Relaxed structures: Ge2Si7C

Shear strain was applied to Ge2Si7C between [010] and [100]. The strain is the decrease of the right angle between them, in hundredths of a radian. Indices refer to the conventional cell of the ordered crystal (Imm2). On the tetragonal axes of the simpler crystal in which Si and Ge aren't told apart, [010] is of the type <100> and [100] is of the type <100>. Only the atoms relaxed in the strained cells.

Ge2Si7C (Imm2), relaxed in PBEsol (VASP):
{"group": "Imm2", "cell": {"a": 3.705, "b": 3.751, "c": 26.452}, "sites": [["C", "2b", 0, 0.5, 0.954], ["Ge", "2a", 0, 0, 0.9135], ["Ge", "2b", 0, 0.5, 0.7519], ["Si", "2a", 0, 0, 0.0931], ["Si", "2a", 0, 0, 0.3068], ["Si", "2a", 0, 0, 0.4888], ["Si", "2a", 0, 0, 0.698], ["Si", "2b", 0, 0.5, 0.1452], ["Si", "2b", 0, 0.5, 0.3582], ["Si", "2b", 0, 0.5, 0.5405]]}

Ge2Si7C (Imm2), relaxed in vdW-DF2 (VASP):
{"group": "Imm2", "cell": {"a": 3.807, "b": 3.846, "c": 27.143}, "sites": [["C", "2a", 0, 0, 0.9547], ["Ge", "2a", 0, 0, 0.7512], ["Ge", "2b", 0, 0.5, 0.9117], ["Si", "2a", 0, 0, 0.1453], ["Si", "2a", 0, 0, 0.3568], ["Si", "2a", 0, 0, 0.5421], ["Si", "2b", 0, 0.5, 0.0938], ["Si", "2b", 0, 0.5, 0.3061], ["Si", "2b", 0, 0.5, 0.4912], ["Si", "2b", 0, 0.5, 0.697]]}

Ge2Si7C (Imm2), +1.5% shear strain between [010] and [100], relaxed in r2SCAN (VASP):
{"group": "C2", "cell": {"a": 5.241, "b": 26.501, "c": 3.715, "beta": 134.27}, "sites": [["C", "2b", 0, 0.454, 0.5], ["Ge", "2a", 0, 0.9125, 0], ["Ge", "2b", 0, 0.2518, 0.5], ["Si", "2a", 0, 0.0934, 0], ["Si", "2a", 0, 0.3064, 0], ["Si", "2a", 0, 0.4894, 0], ["Si", "2a", 0, 0.6979, 0], ["Si", "2b", 0, 0.0411, 0.5], ["Si", "2b", 0, 0.6456, 0.5], ["Si", "2b", 0, 0.8577, 0.5]]}

Ge2Si7C (Imm2), +1.5% shear strain between [010] and [100], relaxed in PBEsol (VASP):
{"group": "C2", "cell": {"a": 5.233, "b": 26.452, "c": 3.705, "beta": 134.21}, "sites": [["C", "2b", 0, 0.454, 0.5], ["Ge", "2a", 0, 0.9135, 0], ["Ge", "2b", 0, 0.2519, 0.5], ["Si", "2a", 0, 0.0931, 0], ["Si", "2a", 0, 0.3068, 0], ["Si", "2a", 0, 0.4888, 0], ["Si", "2a", 0, 0.698, 0], ["Si", "2b", 0, 0.0405, 0.5], ["Si", "2b", 0, 0.6452, 0.5], ["Si", "2b", 0, 0.8582, 0.5]]}

Ge2Si7C (Imm2), +1.5% shear strain between [010] and [100], relaxed in vdW-DF2 (VASP):
{"group": "C2", "cell": {"a": 5.371, "b": 27.143, "c": 3.806, "beta": 134.26}, "sites": [["C", "2b", 0, 0.4547, 0.5], ["Ge", "2a", 0, 0.9117, 0], ["Ge", "2b", 0, 0.2512, 0.5], ["Si", "2a", 0, 0.0938, 0], ["Si", "2a", 0, 0.3061, 0], ["Si", "2a", 0, 0.4912, 0], ["Si", "2a", 0, 0.697, 0], ["Si", "2b", 0, 0.0421, 0.5], ["Si", "2b", 0, 0.6453, 0.5], ["Si", "2b", 0, 0.8568, 0.5]]}

Ge2Si7C (Imm2), +3% shear strain between [010] and [100], relaxed in r2SCAN (VASP):
{"group": "C2", "cell": {"a": 5.201, "b": 26.501, "c": 3.715, "beta": 133.84}, "sites": [["C", "2b", 0, 0.454, 0.5], ["Ge", "2a", 0, 0.9125, 0], ["Ge", "2b", 0, 0.2518, 0.5], ["Si", "2a", 0, 0.0934, 0], ["Si", "2a", 0, 0.3064, 0], ["Si", "2a", 0, 0.4894, 0], ["Si", "2a", 0, 0.6979, 0], ["Si", "2b", 0, 0.0411, 0.5], ["Si", "2b", 0, 0.6456, 0.5], ["Si", "2b", 0, 0.8577, 0.5]]}

Ge2Si7C (Imm2), +3% shear strain between [010] and [100], relaxed in PBEsol (VASP):
{"group": "C2", "cell": {"a": 5.193, "b": 26.452, "c": 3.706, "beta": 133.78}, "sites": [["C", "2b", 0, 0.454, 0.5], ["Ge", "2a", 0, 0.9135, 0], ["Ge", "2b", 0, 0.2519, 0.5], ["Si", "2a", 0, 0.0931, 0], ["Si", "2a", 0, 0.3068, 0], ["Si", "2a", 0, 0.4888, 0], ["Si", "2a", 0, 0.6979, 0], ["Si", "2b", 0, 0.0405, 0.5], ["Si", "2b", 0, 0.6452, 0.5], ["Si", "2b", 0, 0.8582, 0.5]]}

Ge2Si7C (Imm2), +3% shear strain between [010] and [100], relaxed in vdW-DF2 (VASP):
{"group": "C2", "cell": {"a": 5.33, "b": 27.143, "c": 3.806, "beta": 133.82}, "sites": [["C", "2b", 0, 0.4547, 0.5], ["Ge", "2a", 0, 0.9118, 0], ["Ge", "2b", 0, 0.2512, 0.5], ["Si", "2a", 0, 0.0938, 0], ["Si", "2a", 0, 0.3061, 0], ["Si", "2a", 0, 0.4912, 0], ["Si", "2a", 0, 0.697, 0], ["Si", "2b", 0, 0.0421, 0.5], ["Si", "2b", 0, 0.6453, 0.5], ["Si", "2b", 0, 0.8568, 0.5]]}

Ge2Si7C (Imm2), +4.5% shear strain between [010] and [100], relaxed in r2SCAN (VASP):
{"group": "C2", "cell": {"a": 5.162, "b": 26.501, "c": 3.716, "beta": 133.41}, "sites": [["C", "2b", 0, 0.454, 0.5], ["Ge", "2a", 0, 0.9126, 0], ["Ge", "2b", 0, 0.2518, 0.5], ["Si", "2a", 0, 0.0934, 0], ["Si", "2a", 0, 0.3064, 0], ["Si", "2a", 0, 0.4894, 0], ["Si", "2a", 0, 0.6979, 0], ["Si", "2b", 0, 0.0411, 0.5], ["Si", "2b", 0, 0.6456, 0.5], ["Si", "2b", 0, 0.8577, 0.5]]}

Ge2Si7C (Imm2), +4.5% shear strain between [010] and [100], relaxed in PBEsol (VASP):
{"group": "C2", "cell": {"a": 5.154, "b": 26.452, "c": 3.706, "beta": 133.34}, "sites": [["C", "2b", 0, 0.4541, 0.5], ["Ge", "2a", 0, 0.9135, 0], ["Ge", "2b", 0, 0.2519, 0.5], ["Si", "2a", 0, 0.093, 0], ["Si", "2a", 0, 0.3068, 0], ["Si", "2a", 0, 0.4887, 0], ["Si", "2a", 0, 0.6979, 0], ["Si", "2b", 0, 0.0405, 0.5], ["Si", "2b", 0, 0.6452, 0.5], ["Si", "2b", 0, 0.8582, 0.5]]}

Ge2Si7C (Imm2), +4.5% shear strain between [010] and [100], relaxed in vdW-DF2 (VASP):
{"group": "C2", "cell": {"a": 5.289, "b": 27.143, "c": 3.807, "beta": 133.39}, "sites": [["C", "2b", 0, 0.4547, 0.5], ["Ge", "2a", 0, 0.9118, 0], ["Ge", "2b", 0, 0.2512, 0.5], ["Si", "2a", 0, 0.0937, 0], ["Si", "2a", 0, 0.3061, 0], ["Si", "2a", 0, 0.4912, 0], ["Si", "2a", 0, 0.697, 0], ["Si", "2b", 0, 0.042, 0.5], ["Si", "2b", 0, 0.6453, 0.5], ["Si", "2b", 0, 0.8568, 0.5]]}
